Relaxed structures: Ti3Co2NiSi3

Biaxial strain was applied to Ti3Co2NiSi3 in the (001) plane. Positive strain is tensile. Indices refer to the conventional cell of the ordered crystal (Amm2). On the hexagonal axes of the simpler crystal in which Co and Ni aren't told apart, (001) is of the type {11-20}. The atoms and the rest of the lattice relaxed, so that the only stress is the imposed one.

Ti3Co2NiSi3 (Amm2), +0.75% biaxial strain in the (001) plane, relaxed in PBE:
{"group": "Amm2", "cell": {"a": 3.731, "b": 10.519, "c": 6.04}, "sites": [["Co", "4d", 0, 0.1222, 0.1229], ["Ni", "2a", 0, 0, 0.7571], ["Si", "2b", 0.5, 0, 0.0009], ["Si", "4d", 0, 0.1671, 0.4993], ["Ti", "2b", 0.5, 0, 0.4271], ["Ti", "4e", 0.5, 0.2169, 0.7853]]}

Ti3Co2NiSi3 (Amm2), +1.5% biaxial strain in the (001) plane, relaxed in PBE:
{"group": "Amm2", "cell": {"a": 3.759, "b": 10.598, "c": 6.007}, "sites": [["Co", "4d", 0, 0.1222, 0.1217], ["Ni", "2a", 0, 0, 0.7562], ["Si", "2b", 0.5, 0, 0], ["Si", "4d", 0, 0.1671, 0.4993], ["Ti", "2b", 0.5, 0, 0.4289], ["Ti", "4e", 0.5, 0.2172, 0.7863]]}

Ti3Co2NiSi3 (Amm2), +2.25% biaxial strain in the (001) plane, relaxed in PBE:
{"group": "Amm2", "cell": {"a": 3.787, "b": 10.676, "c": 5.975}, "sites": [["Co", "4d", 0, 0.1221, 0.1206], ["Ni", "2a", 0, 0, 0.7554], ["Si", "2b", 0.5, 0, 0.9992], ["Si", "4d", 0, 0.1671, 0.4994], ["Ti", "2b", 0.5, 0, 0.4307], ["Ti", "4e", 0.5, 0.2175, 0.7874]]}

Ti3Co2NiSi3 (Amm2), +2.25% biaxial strain in the (001) plane, other dimensions held, relaxed in PBE:
{"group": "Amm2", "cell": {"a": 3.787, "b": 10.676, "c": 6.075}, "sites": [["Co", "4d", 0, 0.1223, 0.1224], ["Ni", "2a", 0, 0, 0.7565], ["Si", "2b", 0.5, 0, 0.0004], ["Si", "4d", 0, 0.1671, 0.4993], ["Ti", "2b", 0.5, 0, 0.4283], ["Ti", "4e", 0.5, 0.2174, 0.7858]]}
